Relaxed structures: HfZrN2

Films of HfZrN2 with (110) faces were cut to different thicknesses. Each has the bulk's composition, and bare surfaces. Indices refer to the conventional cell of the ordered crystal (P4/mmm). On the cubic axes of the simpler crystal in which Zr and Hf aren't told apart, (110) is of the type {100}. The in-plane lattice was held at the bulk's, and all atoms relaxed.

The (110) surface of HfZrN2 (P4/mmm), 4.5 Å film, relaxed in PBEsol (VASP):
8
Lattice="4.526 0 0 0 4.5206 0 0 0 15.2603" pbc="T T F"
N 2.263 2.26 6.446
N 0 0 6.506
Zr 2.263 0 6.57
Hf 0 2.26 6.58
Hf 0 0 8.68
Zr 2.263 2.26 8.69
N 2.263 0 8.814
N 0 2.26 8.754
